Crystal record: Mn5Co4Ni (P4/mmm)

Mn5Co4Ni was built from Fe5Co4Ni (P4/mmm; itself made from CoFe by substitution) by replacing Fe by Mn.

We optimised the atoms and lattice with plane-wave PBEsol in VASP, keeping the symmetry. For comparison we relaxed it with the machine-learned potential MACE-MPA-0.

Computing times, on virtual CPUs of a shared server
Method | k-points | One run
PBEsol (VASP) | 12×12×3 | 4.2 min on 16 CPUs
MACE-MPA-0 | n/a | 1.4 s on 1 CPU
One run is the wall time to compute the 10-atom cell from scratch, at fixed geometry with those k-points, plus any analysis of its bands, orbitals and charges, which differs between methods.

The density of states is a broadened average over interpolated bands, and can be 20% or more from the value at the Fermi level itself. The formation energy's elemental references include antiferromagnetic fcc Mn. The spins were started parallel, and another order may lie lower.

The crystal is tetragonal (P4/mmm). Its primitive cell in JSON:
{"lattice_angstrom": [[2.8249, 0.0, 0.0], [0.0, 2.8249, 0.0], [0.0, 0.0, 14.1024]], "species": ["Mn", "Mn", "Mn", "Mn", "Mn", "Co", "Co", "Co", "Co", "Ni"], "fractional": [[0.0, 0.0, 0.8969], [0.0, 0.0, 0.1031], [0.0, 0.0, 0.302], [0.0, 0.0, 0.5], [0.0, 0.0, 0.698], [0.5, 0.5, 0.2029], [0.5, 0.5, 0.4009], [0.5, 0.5, 0.5991], [0.5, 0.5, 0.7971], [0.5, 0.5, 0.0]]}

At 0 K, MACE-MPA-0 finds no imaginary vibration in a supercell of 40 atoms. In PBEsol it is unstable against its elements.

Property | PBEsol | MACE-MPA-0
Formation energy (eV/atom) | 0.026 | −0.057
Spin moment per atom (μB) | 2.06 | n/a
Volume per atom (Å³) | 11.25 | 12.04
Bulk modulus (GPa) | n/a | 172
Density of states at E_F (states/eV per atom) | 0.85 | n/a

It has no band gap in PBEsol, and the states at the Fermi level are mainly Mn d and Co d.